Relaxed structures: MnPd

Biaxial strain was applied to MnPd in the (110) plane. Positive strain is tensile. The atoms and the rest of the lattice relaxed, so that the only stress is the imposed one.

MnPd (Pm-3m), spin-polarized, not the ground state, relaxed in HISS (our DFT code):
{"group": "Pm-3m", "cell": {"a": 3.161}, "sites": [["Mn", "1a", 0, 0, 0], ["Pd", "1b", 0.5, 0.5, 0.5]]}

MnPd (Pm-3m), -2% biaxial strain in the (110) plane, spin-polarized, not the ground state, relaxed in r2SCAN (our DFT code):
{"group": "Cmmm", "cell": {"a": 4.311, "b": 4.499, "c": 3.048}, "sites": [["Mn", "2a", 0, 0, 0], ["Pd", "2c", 0, 0.5, 0.5]]}

MnPd (Pm-3m), -2% biaxial strain in the (110) plane, spin-polarized, not the ground state, relaxed in PBEsol (our DFT code):
{"group": "Cmmm", "cell": {"a": 4.254, "b": 4.425, "c": 3.008}, "sites": [["Mn", "2a", 0, 0, 0], ["Pd", "2c", 0, 0.5, 0.5]]}

MnPd (Pm-3m), -2% biaxial strain in the (110) plane, spin-polarized, not the ground state, relaxed in LDA (VASP):
{"group": "Cmmm", "cell": {"a": 4.196, "b": 4.362, "c": 2.967}, "sites": [["Mn", "2a", 0, 0, 0], ["Pd", "2c", 0, 0.5, 0.5]]}

MnPd (Pm-3m), -2% biaxial strain in the (110) plane, spin-polarized, not the ground state, relaxed in HISS (our DFT code):
{"group": "Cmmm", "cell": {"a": 4.381, "b": 4.568, "c": 3.098}, "sites": [["Mn", "2a", 0, 0, 0], ["Pd", "2c", 0, 0.5, 0.5]]}

MnPd (Pm-3m), -1% biaxial strain in the (110) plane, spin-polarized, not the ground state, relaxed in r2SCAN (our DFT code):
{"group": "Cmmm", "cell": {"a": 4.355, "b": 4.457, "c": 3.079}, "sites": [["Mn", "2a", 0, 0, 0], ["Pd", "2c", 0, 0.5, 0.5]]}

MnPd (Pm-3m), -1% biaxial strain in the (110) plane, spin-polarized, not the ground state, relaxed in PBEsol (our DFT code):
{"group": "Cmmm", "cell": {"a": 4.297, "b": 4.383, "c": 3.038}, "sites": [["Mn", "2a", 0, 0, 0], ["Pd", "2c", 0, 0.5, 0.5]]}

MnPd (Pm-3m), -1% biaxial strain in the (110) plane, spin-polarized, not the ground state, relaxed in LDA (VASP):
{"group": "Cmmm", "cell": {"a": 4.239, "b": 4.322, "c": 2.997}, "sites": [["Mn", "2a", 0, 0, 0], ["Pd", "2c", 0, 0.5, 0.5]]}

MnPd (Pm-3m), -1% biaxial strain in the (110) plane, spin-polarized, not the ground state, relaxed in HISS (our DFT code):
{"group": "Cmmm", "cell": {"a": 4.426, "b": 4.523, "c": 3.129}, "sites": [["Mn", "2a", 0, 0, 0], ["Pd", "2c", 0, 0.5, 0.5]]}

MnPd (Pm-3m), +1% biaxial strain in the (110) plane, spin-polarized, not the ground state, relaxed in r2SCAN (our DFT code):
{"group": "Cmmm", "cell": {"a": 4.347, "b": 4.443, "c": 3.142}, "sites": [["Mn", "2a", 0, 0, 0], ["Pd", "2c", 0, 0.5, 0.5]]}

MnPd (Pm-3m), +1% biaxial strain in the (110) plane, spin-polarized, not the ground state, relaxed in PBEsol (our DFT code):
{"group": "Cmmm", "cell": {"a": 4.299, "b": 4.384, "c": 3.1}, "sites": [["Mn", "2a", 0, 0, 0], ["Pd", "2c", 0, 0.5, 0.5]]}

MnPd (Pm-3m), +1% biaxial strain in the (110) plane, spin-polarized, not the ground state, relaxed in LDA (VASP):
{"group": "Cmmm", "cell": {"a": 4.242, "b": 4.324, "c": 3.058}, "sites": [["Mn", "2a", 0, 0, 0], ["Pd", "2c", 0, 0.5, 0.5]]}

MnPd (Pm-3m), +1% biaxial strain in the (110) plane, spin-polarized, not the ground state, relaxed in HISS (our DFT code):
{"group": "Cmmm", "cell": {"a": 4.404, "b": 4.515, "c": 3.193}, "sites": [["Mn", "2a", 0, 0, 0], ["Pd", "2c", 0, 0.5, 0.5]]}

MnPd (Pm-3m), +2% biaxial strain in the (110) plane, spin-polarized, not the ground state, relaxed in r2SCAN (our DFT code):
{"group": "Cmmm", "cell": {"a": 4.305, "b": 4.487, "c": 3.173}, "sites": [["Mn", "2a", 0, 0, 0], ["Pd", "2c", 0, 0.5, 0.5]]}

MnPd (Pm-3m), +2% biaxial strain in the (110) plane, spin-polarized, not the ground state, relaxed in PBEsol (our DFT code):
{"group": "Cmmm", "cell": {"a": 4.26, "b": 4.427, "c": 3.131}, "sites": [["Mn", "2a", 0, 0, 0], ["Pd", "2c", 0, 0.5, 0.5]]}

MnPd (Pm-3m), +2% biaxial strain in the (110) plane, spin-polarized, not the ground state, relaxed in LDA (VASP):
{"group": "Cmmm", "cell": {"a": 4.203, "b": 4.367, "c": 3.088}, "sites": [["Mn", "2a", 0, 0, 0], ["Pd", "2c", 0, 0.5, 0.5]]}

MnPd (Pm-3m), +2% biaxial strain in the (110) plane, spin-polarized, not the ground state, relaxed in HISS (our DFT code):
{"group": "Cmmm", "cell": {"a": 4.369, "b": 4.56, "c": 3.224}, "sites": [["Mn", "2a", 0, 0, 0], ["Pd", "2c", 0, 0.5, 0.5]]}

MnPd (Pm-3m), +2% biaxial strain in the (110) plane, spin-polarized, not the ground state, relaxed in HSE06 (our DFT code):
{"group": "Cmmm", "cell": {"a": 4.36, "b": 4.546, "c": 3.214}, "sites": [["Mn", "2a", 0, 0, 0], ["Pd", "2c", 0, 0.5, 0.5]]}

MnPd (Pm-3m), +2% biaxial strain in the (110) plane, other dimensions held, spin-polarized, not the ground state, relaxed in r2SCAN (our DFT code):
{"group": "Cmmm", "cell": {"a": 4.399, "b": 4.487, "c": 3.173}, "sites": [["Mn", "2a", 0, 0, 0], ["Pd", "2c", 0, 0.5, 0.5]]}

MnPd (Pm-3m), +2% biaxial strain in the (110) plane, other dimensions held, spin-polarized, not the ground state, relaxed in PBEsol (our DFT code):
{"group": "Cmmm", "cell": {"a": 4.34, "b": 4.427, "c": 3.131}, "sites": [["Mn", "2a", 0, 0, 0], ["Pd", "2c", 0, 0.5, 0.5]]}

MnPd (Pm-3m), +2% biaxial strain in the (110) plane, other dimensions held, spin-polarized, not the ground state, relaxed in LDA (VASP):
{"group": "Cmmm", "cell": {"a": 4.281, "b": 4.367, "c": 3.088}, "sites": [["Mn", "2a", 0, 0, 0], ["Pd", "2c", 0, 0.5, 0.5]]}

MnPd (Pm-3m), +2% biaxial strain in the (110) plane, other dimensions held, spin-polarized, not the ground state, relaxed in HISS (our DFT code):
{"group": "Cmmm", "cell": {"a": 4.47, "b": 4.56, "c": 3.224}, "sites": [["Mn", "2a", 0, 0, 0], ["Pd", "2c", 0, 0.5, 0.5]]}
